Relaxed structures: LiCl

Films of LiCl were cut with (001), (100), (110) or (101) faces. Each has the bulk's composition, and bare surfaces. The in-plane lattice was held at the bulk's, and all atoms relaxed.

LiCl (P42/mnm), relaxed in HSE06:
{"group": "P4_2/mnm", "cell": {"a": 6.609, "c": 3.929}, "sites": [["Cl", "4g", 0.1903, 0.8097, 0], ["Li", "4f", 0.1709, 0.1709, 0]]}

LiCl (P42/mnm), relaxed in PBEsol:
{"group": "P4_2/mnm", "cell": {"a": 6.542, "c": 3.927}, "sites": [["Cl", "4g", 0.1911, 0.8089, 0], ["Li", "4f", 0.1714, 0.1714, 0]]}

LiCl (P42/mnm), relaxed in r2SCAN:
{"group": "P4_2/mnm", "cell": {"a": 6.569, "c": 3.944}, "sites": [["Cl", "4g", 0.1918, 0.8082, 0], ["Li", "4f", 0.1709, 0.1709, 0]]}

LiCl (P42/mnm), relaxed in r2SCAN+D4:
{"group": "P4_2/mnm", "cell": {"a": 6.53, "c": 3.942}, "sites": [["Cl", "4g", 0.1926, 0.8074, 0], ["Li", "4f", 0.171, 0.171, 0]]}

The (001) surface of LiCl (P42/mnm), 11.8 Å film, relaxed in HSE06:
24
Lattice="6.6092 0 0 0 6.6092 0 0 0 22.8174" pbc="T T F"
Cl 2.048 2.048 6.466
Cl 4.561 4.561 6.466
Li 4.308 2.301 6.742
Li 2.301 4.308 6.742
Li 1.154 1.154 8.405
Li 5.455 5.455 8.405
Cl 5.363 1.246 8.481
Cl 1.246 5.363 8.481
Cl 2.05 2.05 10.409
Li 4.437 2.172 10.45
Li 2.172 4.437 10.45
Cl 4.559 4.559 10.409
Li 1.133 1.133 12.367
Cl 5.354 1.255 12.408
Cl 1.255 5.354 12.408
Li 5.476 5.476 12.367
Cl 2.058 2.058 14.336
Cl 4.551 4.551 14.336
Li 4.458 2.151 14.412
Li 2.151 4.458 14.412
Li 1.004 1.004 16.076
Li 5.606 5.606 16.076
Cl 5.352 1.257 16.351
Cl 1.257 5.352 16.351

The (001) surface of LiCl (P42/mnm), 11.8 Å film, relaxed in PBEsol:
24
Lattice="6.5424 0 0 0 6.5424 0 0 0 22.8174" pbc="T T F"
Cl 2.016 2.016 6.455
Cl 4.526 4.526 6.455
Li 4.275 2.268 6.728
Li 2.268 4.275 6.728
Li 1.148 1.148 8.408
Li 5.394 5.394 8.408
Cl 5.306 1.237 8.489
Cl 1.237 5.306 8.489
Cl 2.024 2.024 10.409
Cl 4.519 4.519 10.409
Li 4.395 2.148 10.451
Li 2.148 4.395 10.451
Li 1.124 1.124 12.367
Cl 5.295 1.247 12.409
Cl 1.247 5.295 12.409
Li 5.419 5.419 12.367
Cl 2.035 2.035 14.329
Cl 4.508 4.508 14.329
Li 4.419 2.123 14.409
Li 2.123 4.419 14.409
Li 1.004 1.004 16.089
Li 5.539 5.539 16.089
Cl 5.287 1.255 16.362
Cl 1.255 5.287 16.362

The (001) surface of LiCl (P42/mnm), 11.8 Å film, relaxed in r2SCAN:
24
Lattice="6.5689 0 0 0 6.5689 0 0 0 22.8174" pbc="T T F"
Cl 2.021 2.021 6.437
Cl 4.548 4.548 6.437
Li 4.295 2.274 6.693
Li 2.274 4.295 6.693
Li 1.148 1.148 8.397
Li 5.421 5.421 8.397
Cl 5.32 1.248 8.473
Cl 1.248 5.32 8.473
Cl 2.027 2.027 10.406
Li 4.409 2.16 10.445
Li 2.16 4.409 10.445
Cl 4.542 4.542 10.406
Li 1.125 1.125 12.372
Cl 5.311 1.258 12.411
Cl 1.258 5.311 12.411
Li 5.444 5.444 12.372
Cl 2.036 2.036 14.345
Cl 4.533 4.533 14.345
Li 4.432 2.137 14.42
Li 2.137 4.432 14.42
Li 1.01 1.01 16.124
Li 5.559 5.559 16.124
Cl 5.306 1.263 16.38
Cl 1.263 5.306 16.38

The (001) surface of LiCl (P42/mnm), 11.8 Å film, relaxed in r2SCAN+D4:
24
Lattice="6.5285 0 0 0 6.5285 0 0 0 22.8174" pbc="T T F"
Cl 2.001 2.001 6.427
Cl 4.528 4.528 6.427
Li 4.274 2.255 6.678
Li 2.255 4.274 6.678
Li 1.142 1.142 8.395
Li 5.386 5.386 8.395
Cl 5.282 1.246 8.473
Cl 1.246 5.282 8.473
Cl 2.009 2.009 10.406
Li 4.382 2.146 10.445
Li 2.146 4.382 10.445
Cl 4.52 4.52 10.406
Li 1.118 1.118 12.373
Cl 5.273 1.256 12.412
Cl 1.256 5.273 12.412
Li 5.41 5.41 12.373
Cl 2.018 2.018 14.345
Cl 4.511 4.511 14.345
Li 4.407 2.122 14.422
Li 2.122 4.407 14.422
Li 1.01 1.01 16.14
Li 5.519 5.519 16.14
Cl 5.265 1.263 16.391
Cl 1.263 5.265 16.391

The (100) surface of LiCl (P42/mnm), 13.1 Å film, relaxed in HSE06:
16
Lattice="6.6092 0 0 0 3.9293 0 0 0 23.8428" pbc="T T F"
Cl 1.319 0 6.611
Li 5.722 0 6.958
Cl 4.607 1.965 7.405
Li 2.183 1.965 7.453
Li 4.403 1.965 9.794
Cl 2.051 1.965 9.906
Cl 5.368 0 10.644
Li 1.145 0 10.798
Li 5.464 0 13.045
Cl 1.242 0 13.198
Cl 4.558 1.965 13.937
Li 2.206 1.965 14.049
Cl 2.002 1.965 16.438
Li 4.426 1.965 16.39
Li 0.887 0 16.885
Cl 5.29 0 17.232

The (100) surface of LiCl (P42/mnm), 13.1 Å film, relaxed in PBEsol:
16
Lattice="6.5424 0 0 0 3.9273 0 0 0 23.8428" pbc="T T F"
Cl 1.336 0 6.646
Li 5.685 0 7.045
Li 2.17 1.964 7.493
Cl 4.574 1.964 7.468
Li 4.345 1.964 9.831
Cl 2.003 1.964 9.919
Cl 5.295 0 10.662
Li 1.123 0 10.799
Li 5.419 0 13.044
Cl 1.247 0 13.18
Cl 4.539 1.964 13.924
Li 2.198 1.964 14.011
Li 4.372 1.964 16.35
Cl 1.968 1.964 16.374
Li 0.857 0 16.797
Cl 5.207 0 17.196

The (100) surface of LiCl (P42/mnm), 13.1 Å film, relaxed in r2SCAN:
16
Lattice="6.5689 0 0 0 3.9442 0 0 0 23.8428" pbc="T T F"
Cl 1.335 0 6.638
Li 5.694 0 6.986
Cl 4.592 1.972 7.431
Li 2.177 1.972 7.482
Li 4.371 1.972 9.811
Cl 2.02 1.972 9.922
Cl 5.319 0 10.648
Li 1.132 0 10.802
Li 5.437 0 13.041
Cl 1.25 0 13.195
Cl 4.549 1.972 13.921
Li 2.198 1.972 14.032
Cl 1.977 1.972 16.412
Li 4.392 1.972 16.361
Li 0.875 0 16.857
Cl 5.234 0 17.205

The (100) surface of LiCl (P42/mnm), 13.1 Å film, relaxed in r2SCAN+D4:
16
Lattice="6.5285 0 0 0 3.9432 0 0 0 23.8428" pbc="T T F"
Cl 1.335 0 6.646
Li 5.656 0 6.992
Cl 4.568 1.972 7.45
Li 2.159 1.972 7.495
Li 4.342 1.972 9.821
Cl 1.995 1.972 9.924
Cl 5.275 0 10.657
Li 1.123 0 10.803
Li 5.406 0 13.04
Cl 1.253 0 13.186
Cl 4.534 1.972 13.919
Li 2.187 1.972 14.022
Li 4.369 1.972 16.347
Cl 1.961 1.972 16.393
Li 0.872 0 16.851
Cl 5.194 0 17.197

The (110) surface of LiCl (P42/mnm), 11.6 Å film, relaxed in HSE06:
20
Lattice="3.9293 0 0 0 9.3468 0 0 0 23.7077" pbc="T T F"
Cl 1.965 4.673 6.618
Li 0 0 6.801
Li 0 4.673 7.685
Cl 1.965 0 7.765
Cl 0 2.865 9.521
Cl 0 6.481 9.521
Li 1.965 1.688 9.67
Li 1.965 7.659 9.67
Li 0 4.673 11.037
Cl 1.965 0 11.337
Cl 1.965 4.673 12.37
Li 0 0 12.671
Li 1.965 2.986 14.038
Li 1.965 6.361 14.038
Cl 0 1.808 14.187
Cl 0 7.539 14.187
Cl 1.965 4.673 15.943
Li 0 0 16.023
Li 0 4.673 16.907
Cl 1.965 0 17.09

The (110) surface of LiCl (P42/mnm), 11.6 Å film, relaxed in PBEsol:
20
Lattice="3.9273 0 0 0 9.2524 0 0 0 23.7077" pbc="T T F"
Cl 1.964 4.626 6.672
Li 0 0 6.867
Li 0 4.626 7.736
Cl 1.964 0 7.837
Cl 0 2.831 9.527
Cl 0 6.421 9.527
Li 1.964 1.671 9.697
Li 1.964 7.581 9.697
Li 0 4.626 11.038
Cl 1.964 0 11.366
Cl 1.964 4.626 12.341
Li 0 0 12.67
Li 1.964 2.955 14.011
Li 1.964 6.298 14.011
Cl 0 1.795 14.181
Cl 0 7.458 14.181
Cl 1.964 4.626 15.871
Li 0 0 15.972
Li 0 4.626 16.841
Cl 1.964 0 17.036

The (110) surface of LiCl (P42/mnm), 11.6 Å film, relaxed in r2SCAN:
20
Lattice="3.9442 0 0 0 9.2898 0 0 0 23.7077" pbc="T T F"
Cl 1.972 4.645 6.654
Li 0 0 6.816
Li 0 4.645 7.724
Cl 1.972 0 7.798
Cl 0 2.837 9.523
Cl 0 6.453 9.523
Li 1.972 1.67 9.679
Li 1.972 7.619 9.679
Li 0 4.645 11.035
Cl 1.972 0 11.363
Cl 1.972 4.645 12.345
Li 0 0 12.672
Li 1.972 2.975 14.029
Li 1.972 6.315 14.029
Cl 0 1.808 14.184
Cl 0 7.482 14.184
Cl 1.972 4.645 15.91
Li 0 0 15.984
Li 0 4.645 16.892
Cl 1.972 0 17.053

The (110) surface of LiCl (P42/mnm), 11.6 Å film, relaxed in r2SCAN+D4:
20
Lattice="3.9432 0 0 0 9.2327 0 0 0 23.7077" pbc="T T F"
Cl 1.972 4.616 6.682
Li 0 0 6.83
Li 0 4.616 7.749
Cl 1.972 0 7.809
Cl 0 2.815 9.536
Cl 0 6.418 9.536
Li 1.972 1.66 9.685
Li 1.972 7.573 9.685
Li 0 4.616 11.046
Cl 1.972 0 11.369
Cl 1.972 4.616 12.338
Li 0 0 12.662
Li 1.972 2.957 14.022
Li 1.972 6.276 14.022
Cl 0 1.801 14.171
Cl 0 7.432 14.171
Cl 1.972 4.616 15.898
Li 0 0 15.959
Li 0 4.616 16.877
Cl 1.972 0 17.026

The (101) surface of LiCl (P42/mnm), 10.1 Å film, relaxed in HSE06:
24
Lattice="6.6092 0 0 0 7.689 0 0 0 21.0211" pbc="T T F"
Cl 4.585 0.743 6.447
Cl 5.329 4.588 6.447
Li 2.397 0.739 6.906
Li 0.908 4.584 6.906
Li 4.527 2.772 7.597
Li 5.386 6.617 7.597
Cl 2.061 2.841 7.82
Cl 1.244 6.685 7.82
Cl 5.362 2.556 9.834
Cl 4.552 6.401 9.834
Li 1.131 2.621 9.999
Li 2.173 6.465 9.999
Li 4.436 0.767 11.022
Li 5.478 4.612 11.022
Cl 2.057 0.831 11.187
Cl 1.247 4.676 11.187
Cl 5.365 0.547 13.201
Cl 4.549 4.392 13.201
Li 1.223 0.616 13.424
Li 2.082 4.46 13.424
Li 5.701 2.649 14.116
Li 4.213 6.493 14.116
Cl 1.28 2.644 14.574
Cl 2.024 6.489 14.574

The (101) surface of LiCl (P42/mnm), 10.1 Å film, relaxed in PBEsol:
24
Lattice="6.5424 0 0 0 7.6307 0 0 0 21.0211" pbc="T T F"
Cl 4.562 0.753 6.441
Cl 5.252 4.568 6.441
Li 2.374 0.731 6.9
Li 0.897 4.546 6.9
Li 4.483 2.76 7.61
Li 5.331 6.575 7.61
Cl 2.043 2.816 7.838
Cl 1.228 6.632 7.838
Cl 5.302 2.543 9.829
Cl 4.512 6.358 9.829
Li 1.122 2.598 10.001
Li 2.149 6.413 10.001
Li 4.393 0.764 11.02
Li 5.42 4.58 11.02
Cl 2.031 0.819 11.193
Cl 1.241 4.634 11.193
Cl 5.314 0.546 13.183
Cl 4.5 4.361 13.183
Li 1.211 0.602 13.411
Li 2.06 4.418 13.411
Li 5.646 2.631 14.121
Li 4.168 6.447 14.121
Cl 1.291 2.609 14.58
Cl 1.98 6.424 14.58

The (101) surface of LiCl (P42/mnm), 10.1 Å film, relaxed in r2SCAN:
24
Lattice="6.5689 0 0 0 7.6621 0 0 0 21.0211" pbc="T T F"
Cl 4.584 0.754 6.433
Cl 5.27 4.585 6.433
Li 2.379 0.746 6.864
Li 0.906 4.577 6.864
Li 4.494 2.77 7.603
Li 5.359 6.601 7.603
Cl 2.038 2.835 7.817
Cl 1.247 6.666 7.817
Cl 5.314 2.548 9.831
Cl 4.539 6.379 9.831
Li 1.121 2.614 9.992
Li 2.164 6.445 9.992
Li 4.405 0.762 11.029
Li 5.448 4.593 11.029
Cl 2.03 0.828 11.19
Cl 1.255 4.659 11.19
Cl 5.322 0.541 13.204
Cl 4.531 4.372 13.204
Li 1.21 0.606 13.418
Li 2.075 4.437 13.418
Li 5.663 2.63 14.157
Li 4.19 6.461 14.157
Cl 1.299 2.622 14.588
Cl 1.985 6.453 14.588

The (101) surface of LiCl (P42/mnm), 10.1 Å film, relaxed in r2SCAN+D4:
24
Lattice="6.5285 0 0 0 7.6271 0 0 0 21.0211" pbc="T T F"
Cl 4.568 0.759 6.427
Cl 5.225 4.573 6.427
Li 2.362 0.749 6.848
Li 0.902 4.562 6.848
Li 4.466 2.764 7.608
Li 5.327 6.577 7.608
Cl 2.018 2.824 7.819
Cl 1.246 6.638 7.819
Cl 5.272 2.539 9.831
Cl 4.521 6.353 9.831
Li 1.112 2.602 9.989
Li 2.152 6.415 9.989
Li 4.377 0.759 11.032
Li 5.416 4.573 11.032
Cl 2.008 0.822 11.19
Cl 1.256 4.635 11.19
Cl 5.282 0.536 13.202
Cl 4.51 4.35 13.202
Li 1.201 0.597 13.413
Li 2.063 4.41 13.413
Li 5.626 2.612 14.173
Li 4.167 6.425 14.173
Cl 1.304 2.601 14.594
Cl 1.96 6.415 14.594
